Relaxed structures: HfCoNiIn

In HfCoNiIn, a fraction x of the Hf atoms was replaced by Zr. Every composition used one cell of 16 atoms with 4 of these sites, and the atoms and the lattice relaxed.

HfCoNiIn (F-43m), spin-polarized, relaxed in r2SCAN (our DFT code):
{"group": "F-43m", "cell": {"a": 6.259}, "sites": [["Co", "4d", 0.25, 0.25, 0.75], ["Hf", "4a", 0, 0, 0], ["In", "4b", 0, 0, 0.5], ["Ni", "4c", 0.25, 0.25, 0.25]]}

HfCoNiIn (F-43m), spin-polarized, relaxed in BEEF-vdW (VASP):
{"group": "F-43m", "cell": {"a": 6.291}, "sites": [["Co", "4d", 0.25, 0.25, 0.75], ["Hf", "4a", 0, 0, 0], ["In", "4b", 0, 0, 0.5], ["Ni", "4c", 0.25, 0.25, 0.25]]}

HfCoNiIn (F-43m), spin-polarized, relaxed in LDA (our DFT code) (doubtful):
{"group": "F-43m", "cell": {"a": 6.114}, "sites": [["Co", "4d", 0.25, 0.25, 0.75], ["Hf", "4a", 0, 0, 0], ["In", "4b", 0, 0, 0.5], ["Ni", "4c", 0.25, 0.25, 0.25]]}

HfCoNiIn (F-43m), spin-polarized, relaxed in HSE06 (our DFT code):
{"group": "F-43m", "cell": {"a": 6.291}, "sites": [["Co", "4d", 0.25, 0.25, 0.75], ["Hf", "4a", 0, 0, 0], ["In", "4b", 0, 0, 0.5], ["Ni", "4c", 0.25, 0.25, 0.25]]}

HfCoNiIn (F-43m), spin-polarized, relaxed in HSE12s (our DFT code):
{"group": "F-43m", "cell": {"a": 6.308}, "sites": [["Co", "4d", 0.25, 0.25, 0.75], ["Hf", "4a", 0, 0, 0], ["In", "4b", 0, 0, 0.5], ["Ni", "4c", 0.25, 0.25, 0.25]]}

Hf3ZrCo4Ni4In4 (P-43m), spin-polarized, relaxed in PBEsol (VASP):
{"group": "P-43m", "cell": {"a": 6.185}, "sites": [["Co", "4e", 0.2512, 0.2512, 0.7488], ["Hf", "3c", 0, 0.5, 0.5], ["In", "1b", 0.5, 0.5, 0.5], ["In", "3d", 0, 0, 0.5], ["Ni", "4e", 0.2516, 0.2516, 0.2516], ["Zr", "1a", 0, 0, 0]]}

Hf3ZrCo4Ni4In4 (P-43m), spin-polarized, relaxed in BEEF-vdW (VASP) (doubtful):
{"group": "P-43m", "cell": {"a": 6.303}, "sites": [["Co", "4e", 0.2512, 0.2512, 0.7488], ["Hf", "3c", 0, 0.5, 0.5], ["In", "1b", 0.5, 0.5, 0.5], ["In", "3d", 0, 0, 0.5], ["Ni", "4e", 0.2515, 0.2515, 0.2515], ["Zr", "1a", 0, 0, 0]]}

Hf3ZrCo4Ni4In4 (P-43m), spin-polarized, relaxed in LDA (our DFT code) (doubtful):
{"group": "P-43m", "cell": {"a": 6.123}, "sites": [["Co", "4e", 0.2512, 0.2512, 0.7488], ["Hf", "3c", 0, 0.5, 0.5], ["In", "1b", 0.5, 0.5, 0.5], ["In", "3d", 0, 0, 0.5], ["Ni", "4e", 0.2516, 0.2516, 0.2516], ["Zr", "1a", 0, 0, 0]]}

Hf3ZrCo4Ni4In4 (P-43m), spin-polarized, relaxed in HSE06 (our DFT code):
{"group": "P-43m", "cell": {"a": 6.298}, "sites": [["Co", "4e", 0.251, 0.251, 0.749], ["Hf", "3c", 0, 0.5, 0.5], ["In", "1b", 0.5, 0.5, 0.5], ["In", "3d", 0, 0, 0.5], ["Ni", "4e", 0.2509, 0.2509, 0.2509], ["Zr", "1a", 0, 0, 0]]}

Hf3ZrCo4Ni4In4 (P-43m), spin-polarized, relaxed in HSE12s (our DFT code):
{"group": "P-43m", "cell": {"a": 6.316}, "sites": [["Co", "4e", 0.2509, 0.2509, 0.7491], ["Hf", "3c", 0, 0.5, 0.5], ["In", "1b", 0.5, 0.5, 0.5], ["In", "3d", 0, 0, 0.5], ["Ni", "4e", 0.2509, 0.2509, 0.2509], ["Zr", "1a", 0, 0, 0]]}

HfZrCo2Ni2In2 (P-4m2), spin-polarized, relaxed in r2SCAN (our DFT code):
{"group": "P-4m2", "cell": {"a": 4.439, "c": 6.284}, "sites": [["Co", "2g", 0, 0.5, 0.253], ["Hf", "1c", 0.5, 0.5, 0.5], ["In", "1b", 0.5, 0.5, 0], ["In", "1d", 0, 0, 0.5], ["Ni", "2g", 0, 0.5, 0.747], ["Zr", "1a", 0, 0, 0]]}

HfZrCo2Ni2In2 (P-4m2), spin-polarized, relaxed in PBEsol (VASP):
{"group": "P-4m2", "cell": {"a": 4.379, "c": 6.197}, "sites": [["Co", "2g", 0, 0.5, 0.2526], ["Hf", "1c", 0.5, 0.5, 0.5], ["In", "1b", 0.5, 0.5, 0], ["In", "1d", 0, 0, 0.5], ["Ni", "2g", 0, 0.5, 0.7466], ["Zr", "1a", 0, 0, 0]]}

HfZrCo2Ni2In2 (P-4m2), spin-polarized, relaxed in BEEF-vdW (VASP) (doubtful):
{"group": "P-4m2", "cell": {"a": 4.464, "c": 6.316}, "sites": [["Co", "2g", 0, 0.5, 0.2526], ["Hf", "1c", 0.5, 0.5, 0.5], ["In", "1b", 0.5, 0.5, 0], ["In", "1d", 0, 0, 0.5], ["Ni", "2g", 0, 0.5, 0.7467], ["Zr", "1a", 0, 0, 0]]}

HfZrCo2Ni2In2 (P-4m2), spin-polarized, relaxed in LDA (our DFT code) (doubtful):
{"group": "P-4m2", "cell": {"a": 4.334, "c": 6.134}, "sites": [["Co", "2g", 0, 0.5, 0.2526], ["Hf", "1c", 0.5, 0.5, 0.5], ["In", "1b", 0.5, 0.5, 0], ["In", "1d", 0, 0, 0.5], ["Ni", "2g", 0, 0.5, 0.7466], ["Zr", "1a", 0, 0, 0]]}

HfZrCo2Ni2In2 (P-4m2), spin-polarized, relaxed in HSE06 (our DFT code):
{"group": "P-4m2", "cell": {"a": 4.457, "c": 6.309}, "sites": [["Co", "2g", 0, 0.5, 0.252], ["Hf", "1c", 0.5, 0.5, 0.5], ["In", "1b", 0.5, 0.5, 0], ["In", "1d", 0, 0, 0.5], ["Ni", "2g", 0, 0.5, 0.7481], ["Zr", "1a", 0, 0, 0]]}

HfZrCo2Ni2In2 (P-4m2), spin-polarized, relaxed in HSE12s (our DFT code) (doubtful):
{"group": "P-4m2", "cell": {"a": 4.524, "c": 6.426}, "sites": [["Co", "2g", 0, 0.5, 0.2524], ["Hf", "1c", 0.5, 0.5, 0.5], ["In", "1b", 0.5, 0.5, 0], ["In", "1d", 0, 0, 0.5], ["Ni", "2g", 0, 0.5, 0.7478], ["Zr", "1a", 0, 0, 0]]}

HfZr3Co4Ni4In4 (P-43m), spin-polarized, relaxed in PBEsol (VASP):
{"group": "P-43m", "cell": {"a": 6.204}, "sites": [["Co", "4e", 0.2514, 0.2514, 0.2514], ["Hf", "1b", 0.5, 0.5, 0.5], ["In", "1a", 0, 0, 0], ["In", "3c", 0, 0.5, 0.5], ["Ni", "4e", 0.2518, 0.2518, 0.7482], ["Zr", "3d", 0, 0, 0.5]]}

HfZr3Co4Ni4In4 (P-43m), spin-polarized, relaxed in BEEF-vdW (VASP) (doubtful):
{"group": "P-43m", "cell": {"a": 6.326}, "sites": [["Co", "4e", 0.2514, 0.2514, 0.2514], ["Hf", "1b", 0.5, 0.5, 0.5], ["In", "1a", 0, 0, 0], ["In", "3c", 0, 0.5, 0.5], ["Ni", "4e", 0.2517, 0.2517, 0.7483], ["Zr", "3d", 0, 0, 0.5]]}

HfZr3Co4Ni4In4 (P-43m), spin-polarized, relaxed in LDA (our DFT code) (doubtful):
{"group": "P-43m", "cell": {"a": 6.139}, "sites": [["Co", "4e", 0.2513, 0.2513, 0.2513], ["Hf", "1b", 0.5, 0.5, 0.5], ["In", "1a", 0, 0, 0], ["In", "3c", 0, 0.5, 0.5], ["Ni", "4e", 0.2518, 0.2518, 0.7482], ["Zr", "3d", 0, 0, 0.5]]}

HfZr3Co4Ni4In4 (P-43m), spin-polarized, relaxed in HSE06 (our DFT code):
{"group": "P-43m", "cell": {"a": 6.313}, "sites": [["Co", "4e", 0.251, 0.251, 0.251], ["Hf", "1b", 0.5, 0.5, 0.5], ["In", "1a", 0, 0, 0], ["In", "3c", 0, 0.5, 0.5], ["Ni", "4e", 0.251, 0.251, 0.749], ["Zr", "3d", 0, 0, 0.5]]}

HfZr3Co4Ni4In4 (P-43m), spin-polarized, relaxed in HSE12s (our DFT code):
{"group": "P-43m", "cell": {"a": 6.332}, "sites": [["Co", "4e", 0.251, 0.251, 0.251], ["Hf", "1b", 0.5, 0.5, 0.5], ["In", "1a", 0, 0, 0], ["In", "3c", 0, 0.5, 0.5], ["Ni", "4e", 0.2509, 0.2509, 0.7491], ["Zr", "3d", 0, 0, 0.5]]}

ZrCoNiIn (F-43m), spin-polarized, relaxed in r2SCAN (our DFT code):
{"group": "F-43m", "cell": {"a": 6.3}, "sites": [["Co", "4d", 0.25, 0.25, 0.75], ["In", "4b", 0, 0, 0.5], ["Ni", "4c", 0.25, 0.25, 0.25], ["Zr", "4a", 0, 0, 0]]}

ZrCoNiIn (F-43m), spin-polarized, relaxed in PBEsol (VASP):
{"group": "F-43m", "cell": {"a": 6.214}, "sites": [["Co", "4d", 0.25, 0.25, 0.75], ["In", "4b", 0, 0, 0.5], ["Ni", "4c", 0.25, 0.25, 0.25], ["Zr", "4a", 0, 0, 0]]}

ZrCoNiIn (F-43m), spin-polarized, relaxed in BEEF-vdW (VASP) (doubtful):
{"group": "F-43m", "cell": {"a": 6.337}, "sites": [["Co", "4d", 0.25, 0.25, 0.75], ["In", "4b", 0, 0, 0.5], ["Ni", "4c", 0.25, 0.25, 0.25], ["Zr", "4a", 0, 0, 0]]}

ZrCoNiIn (F-43m), spin-polarized, relaxed in LDA (our DFT code) (doubtful):
{"group": "F-43m", "cell": {"a": 6.148}, "sites": [["Co", "4d", 0.25, 0.25, 0.75], ["In", "4b", 0, 0, 0.5], ["Ni", "4c", 0.25, 0.25, 0.25], ["Zr", "4a", 0, 0, 0]]}

ZrCoNiIn (F-43m), spin-polarized, relaxed in HSE06 (our DFT code):
{"group": "F-43m", "cell": {"a": 6.32}, "sites": [["Co", "4d", 0.25, 0.25, 0.75], ["In", "4b", 0, 0, 0.5], ["Ni", "4c", 0.25, 0.25, 0.25], ["Zr", "4a", 0, 0, 0]]}

ZrCoNiIn (F-43m), spin-polarized, relaxed in HSE12s (our DFT code):
{"group": "F-43m", "cell": {"a": 6.34}, "sites": [["Co", "4d", 0.25, 0.25, 0.75], ["In", "4b", 0, 0, 0.5], ["Ni", "4c", 0.25, 0.25, 0.25], ["Zr", "4a", 0, 0, 0]]}
